Relaxed structures: Sn2Ge3

In Sn2Ge3, one Sn atom in 12 (next to 3 Ge and 1 Sn) was replaced by Si, Mn or Pb. All runs used one cell of 30 atoms, in which the atoms and the lattice relaxed.

Sn2Ge3 (Cm), relaxed in r2SCAN:
{"group": "Cm", "cell": {"a": 7.365, "b": 21.461, "c": 4.253, "beta": 125.09}, "sites": [["Ge", "4b", 0.0149, 0.391, 0.0148], ["Ge", "4b", 0.2512, 0.2967, 0.2514], ["Ge", "4b", 0.4814, 0.2913, 0.981], ["Sn", "2a", 0.0175, 0, 0.0163], ["Sn", "2a", 0.2245, 0.5, 0.2246], ["Sn", "4b", 0.2565, 0.112, 0.2574]]}

Sn2Ge3 (Cm), relaxed in HSE06:
{"group": "Cm", "cell": {"a": 7.376, "b": 21.427, "c": 4.262, "beta": 125.28}, "sites": [["Ge", "4b", 0.0139, 0.3913, 0.0141], ["Ge", "4b", 0.2514, 0.2968, 0.2514], ["Ge", "4b", 0.4816, 0.2915, 0.9817], ["Sn", "2a", 0.0161, 0, 0.0157], ["Sn", "2a", 0.2261, 0.5, 0.2258], ["Sn", "4b", 0.2569, 0.1116, 0.2571]]}

Si substituting for Sn (next to 3 Ge and 1 Sn) in Sn2Ge3 (Cm), 1 in 12, relaxed in r2SCAN:
30
Lattice="-4.2321 -0.0045 -5.9921 -8.4393 0.0048 5.9745 -2.1163 10.6607 -2.9879" pbc="T T T"
Sn -6.358 10.651 -8.88
Sn -6.355 8.276 -7.427
Ge -8.474 8.34 -5.873
Ge -4.229 8.329 -5.891
Sn -4.202 2.382 -4.464
Ge -8.449 6.301 -4.493
Ge -4.236 6.311 -4.469
Ge -10.551 6.221 -3.093
Ge -6.356 6.183 -3.084
Ge -6.337 2.309 -2.909
Sn -2.082 0.026 -1.71
Sn -6.367 0.008 -1.615
Ge -10.568 4.301 -1.497
Ge -6.355 4.295 -1.456
Ge -2.088 4.315 -1.521
Sn -10.554 8.341 -1.478
Sn -6.327 8.278 -1.473
Ge -4.209 4.425 -0.134
Ge -12.676 4.453 -0.131
Ge -8.462 4.309 -0.023
Sn -4.193 0.011 0.068
Ge -8.435 8.336 0.093
Sn -8.477 0.174 0.171
Si -8.445 2.405 1.535
Sn -4.246 2.381 1.535
Ge -8.442 6.292 1.504
Ge -10.558 6.224 2.88
Ge -10.421 2.343 2.953
Ge -6.473 2.337 2.971
Sn -6.327 0.036 4.32

Si substituting for Sn (next to 3 Ge and 1 Sn) in Sn2Ge3 (Cm), 1 in 12, relaxed in PBEsol:
30
Lattice="-4.2209 -0.0046 -5.9842 -8.4122 0.0051 5.9632 -2.1109 10.6368 -2.9836" pbc="T T T"
Sn -6.344 10.627 -8.862
Sn -6.338 8.253 -7.417
Ge -8.452 8.323 -5.863
Ge -4.217 8.308 -5.881
Sn -4.19 2.384 -4.46
Ge -8.424 6.285 -4.487
Ge -4.226 6.296 -4.457
Ge -10.52 6.201 -3.094
Ge -6.339 6.161 -3.082
Ge -6.318 2.301 -2.904
Sn -2.073 0.027 -1.718
Sn -6.352 0.006 -1.613
Ge -10.534 4.29 -1.494
Ge -6.338 4.284 -1.45
Ge -2.082 4.305 -1.516
Sn -10.521 8.319 -1.482
Sn -6.306 8.256 -1.478
Ge -12.638 4.45 -0.138
Ge -4.196 4.419 -0.139
Ge -8.438 4.302 -0.027
Sn -4.176 0.013 0.069
Ge -8.408 8.319 0.091
Sn -8.457 0.175 0.177
Si -8.417 2.405 1.528
Sn -4.232 2.381 1.532
Ge -8.415 6.278 1.501
Ge -10.388 2.341 2.944
Ge -10.526 6.207 2.87
Ge -6.454 2.331 2.965
Sn -6.308 0.036 4.308

Si substituting for Sn (next to 3 Ge and 1 Sn) in Sn2Ge3 (Cm), 1 in 12, relaxed in HSE06:
30
Lattice="-4.2337 -0.0042 -5.9818 -8.4655 0.0045 5.9805 -2.1171 10.6454 -2.9834" pbc="T T T"
Sn -6.359 10.635 -8.871
Sn -6.363 8.27 -7.41
Ge -8.484 8.335 -5.864
Ge -4.231 8.323 -5.887
Sn -4.207 2.372 -4.453
Ge -8.462 6.295 -4.478
Ge -4.24 6.305 -4.458
Ge -10.567 6.217 -3.077
Ge -6.364 6.18 -3.073
Ge -6.346 2.3 -2.905
Sn -2.087 0.025 -1.696
Sn -6.378 0.009 -1.599
Ge -10.591 4.293 -1.48
Ge -2.092 4.306 -1.515
Sn -10.579 8.336 -1.46
Sn -6.341 8.274 -1.462
Ge -6.366 4.287 -1.448
Ge -12.703 4.441 -0.113
Ge -4.217 4.414 -0.127
Ge -8.478 4.3 -0.014
Sn -4.201 0.011 0.066
Ge -8.451 8.33 0.096
Sn -8.49 0.171 0.171
Si -8.468 2.393 1.546
Sn -4.259 2.371 1.54
Ge -8.465 6.286 1.516
Ge -10.585 6.22 2.893
Ge -10.45 2.333 2.962
Ge -6.486 2.326 2.973
Sn -6.35 0.035 4.336

Mn substituting for Sn (next to 3 Ge and 1 Sn) in Sn2Ge3 (Cm), 1 in 12, spin-polarized, relaxed in r2SCAN:
30
Lattice="-4.1961 0.0012 -6.0449 -8.396 0.0025 6.0473 -2.1012 10.6784 -3.0225" pbc="T T T"
Sn -6.273 10.678 -8.97
Sn -6.29 8.286 -7.521
Ge -4.178 8.353 -5.953
Ge -8.402 8.349 -5.949
Sn -4.144 2.387 -4.48
Ge -8.405 6.327 -4.529
Ge -4.185 6.327 -4.532
Ge -10.51 6.216 -3.138
Ge -6.293 6.22 -3.149
Ge -6.292 2.327 -2.934
Sn -6.356 0.001 -1.657
Sn -2.098 0.024 -1.701
Ge -10.476 4.331 -1.506
Ge -6.315 4.349 -1.505
Ge -2.103 4.314 -1.495
Sn -10.494 8.324 -1.523
Sn -6.309 8.278 -1.481
Ge -8.396 4.346 -0.098
Ge -4.212 4.444 -0.114
Ge -12.582 4.452 -0.115
Sn -4.209 0.011 0.116
Ge -8.412 8.327 0.098
Sn -8.395 0.165 0.251
Ge -8.404 6.273 1.497
Sn -4.253 2.398 1.582
Mn -8.395 2.485 1.57
Ge -10.49 6.205 2.923
Ge -10.369 2.342 3.075
Ge -6.433 2.327 3.083
Sn -6.227 0.01 4.362

Mn substituting for Sn (next to 3 Ge and 1 Sn) in Sn2Ge3 (Cm), 1 in 12, spin-polarized, relaxed in PBEsol:
30
Lattice="-4.177 0.0068 -6.0373 -8.3499 0 6.0343 -2.0942 10.6222 -3.0268" pbc="T T T"
Sn -6.239 10.623 -8.973
Sn -6.265 8.248 -7.512
Ge -4.156 8.311 -5.951
Ge -8.373 8.315 -5.941
Sn -4.107 2.38 -4.482
Ge -8.365 6.293 -4.534
Ge -4.163 6.293 -4.526
Ge -6.266 6.18 -3.16
Ge -10.457 6.19 -3.146
Ge -6.26 2.313 -2.945
Sn -2.086 0.028 -1.704
Sn -6.346 0.013 -1.641
Ge -10.435 4.305 -1.519
Ge -6.283 4.321 -1.512
Ge -2.089 4.283 -1.498
Sn -6.279 8.228 -1.495
Sn -10.438 8.305 -1.539
Ge -8.36 4.277 -0.115
Ge -12.519 4.433 -0.128
Ge -4.194 4.414 -0.129
Sn -4.19 0.015 0.113
Ge -8.366 8.266 0.093
Sn -8.353 0.249 0.309
Sn -8.256 10.621 1.337
Ge -8.366 6.206 1.49
Sn -4.25 2.391 1.58
Mn -8.347 2.527 1.573
Ge -10.438 6.164 2.915
Ge -10.261 2.324 3.035
Ge -6.454 2.294 3.057

Mn substituting for Sn (next to 3 Ge and 1 Sn) in Sn2Ge3 (Cm), 1 in 12, spin-polarized, relaxed in HSE06:
30
Lattice="-4.1915 0.003 -6.0569 -8.3935 0.0009 6.064 -2.099 10.7056 -3.0315" pbc="T T T"
Sn -6.262 10.703 -8.984
Sn -6.279 8.308 -7.543
Ge -8.392 8.372 -5.973
Ge -4.173 8.378 -5.968
Sn -8.455 10.702 -4.705
Sn -4.142 2.387 -4.488
Ge -4.179 6.347 -4.545
Ge -8.401 6.351 -4.538
Ge -6.286 6.245 -3.16
Ge -10.507 6.229 -3.147
Ge -6.291 2.331 -2.94
Sn -2.101 0.016 -1.692
Ge -10.467 4.35 -1.505
Ge -2.105 4.324 -1.493
Ge -6.31 4.369 -1.517
Sn -10.489 8.327 -1.526
Sn -6.308 8.302 -1.486
Ge -8.387 4.4 -0.112
Ge -12.574 4.458 -0.105
Ge -4.214 4.458 -0.109
Sn -4.221 0.009 0.123
Ge -8.41 8.361 0.094
Sn -8.379 0.123 0.255
Ge -8.4 6.31 1.496
Sn -4.252 2.401 1.58
Mn -8.393 2.495 1.561
Ge -10.482 6.219 2.933
Ge -10.389 2.332 3.115
Ge -6.401 2.324 3.12
Sn -6.218 0.005 4.376

Pb substituting for Sn (next to 3 Ge and 1 Sn) in Sn2Ge3 (Cm), 1 in 12, relaxed in r2SCAN:
30
Lattice="-4.2714 0.0019 -6.0465 -8.5117 -0.002 6.0245 -2.1356 10.7542 -3.0267" pbc="T T T"
Sn -6.397 8.344 -7.529
Ge -8.529 8.411 -5.974
Ge -4.273 8.412 -5.962
Sn -4.274 0.002 -5.939
Sn -4.276 10.745 -4.679
Sn -4.27 2.41 -4.496
Ge -8.531 6.389 -4.537
Ge -4.266 6.385 -4.537
Ge -10.664 6.26 -3.158
Ge -6.394 6.273 -3.152
Sn -10.654 10.704 -2.955
Ge -6.399 2.348 -2.943
Ge -2.176 2.337 -2.898
Sn -6.411 10.751 -2.92
Sn -6.387 0 -1.686
Ge -10.653 4.381 -1.525
Ge -6.388 4.385 -1.527
Ge -2.139 4.377 -1.5
Sn -10.652 8.324 -1.488
Sn -6.393 8.344 -1.48
Ge -8.521 4.539 -0.161
Ge -12.784 4.488 -0.134
Ge -4.268 4.498 -0.115
Ge -8.527 8.41 0.072
Sn -8.517 10.744 1.342
Pb -8.515 2.41 1.527
Sn -4.25 2.411 1.539
Ge -8.519 6.39 1.5
Ge -10.649 6.259 2.884
Ge -6.346 2.337 3.132

Pb substituting for Sn (next to 3 Ge and 1 Sn) in Sn2Ge3 (Cm), 1 in 12, relaxed in PBEsol:
30
Lattice="-4.261 0.0018 -6.0378 -8.4846 -0.0016 6.0112 -2.1306 10.7269 -3.022" pbc="T T T"
Sn -6.38 8.315 -7.52
Ge -8.506 8.391 -5.966
Ge -4.262 8.392 -5.952
Sn -4.263 0.002 -5.924
Sn -4.265 10.717 -4.672
Sn -4.257 2.41 -4.492
Ge -8.507 6.374 -4.528
Ge -4.254 6.37 -4.527
Ge -10.634 6.238 -3.161
Ge -6.377 6.251 -3.153
Ge -6.382 2.341 -2.939
Ge -2.171 2.329 -2.892
Sn -10.626 10.678 -2.948
Sn -6.397 10.724 -2.911
Sn -6.369 0 -1.688
Ge -10.622 4.37 -1.523
Ge -6.368 4.373 -1.523
Ge -2.132 4.365 -1.493
Sn -10.62 8.296 -1.491
Sn -6.374 8.316 -1.481
Ge -8.496 4.536 -0.168
Ge -12.747 4.483 -0.142
Ge -4.256 4.494 -0.12
Ge -8.503 8.389 0.069
Sn -8.492 10.716 1.332
Pb -8.489 2.413 1.519
Sn -4.236 2.412 1.532
Ge -8.493 6.375 1.499
Ge -10.618 6.236 2.872
Ge -6.327 2.331 3.123

Pb substituting for Sn (next to 3 Ge and 1 Sn) in Sn2Ge3 (Cm), 1 in 12, relaxed in HSE06:
30
Lattice="-4.2715 0.0017 -6.0387 -8.5307 -0.0016 6.03 -2.1358 10.7391 -3.0224" pbc="T T T"
Sn -6.401 8.34 -7.516
Ge -8.535 8.405 -5.966
Ge -4.272 8.407 -5.958
Sn -4.272 0.002 -5.938
Sn -8.531 10.739 -4.692
Sn -4.278 10.731 -4.663
Sn -4.274 2.399 -4.487
Ge -8.539 6.382 -4.525
Ge -4.268 6.378 -4.528
Ge -10.675 6.257 -3.143
Ge -6.4 6.269 -3.141
Ge -6.405 2.338 -2.939
Ge -2.172 2.328 -2.903
Sn -10.665 10.693 -2.948
Sn -6.415 10.737 -2.918
Ge -10.669 4.372 -1.512
Ge -6.396 4.375 -1.517
Ge -2.14 4.368 -1.496
Sn -10.668 8.321 -1.474
Sn -6.403 8.34 -1.471
Ge -12.802 4.477 -0.119
Ge -8.532 4.523 -0.147
Ge -4.272 4.485 -0.109
Ge -8.539 8.404 0.076
Sn -8.533 10.73 1.357
Pb -8.531 2.399 1.536
Sn -4.26 2.401 1.545
Ge -8.534 6.383 1.51
Ge -10.667 6.256 2.896
Ge -6.362 2.329 3.128
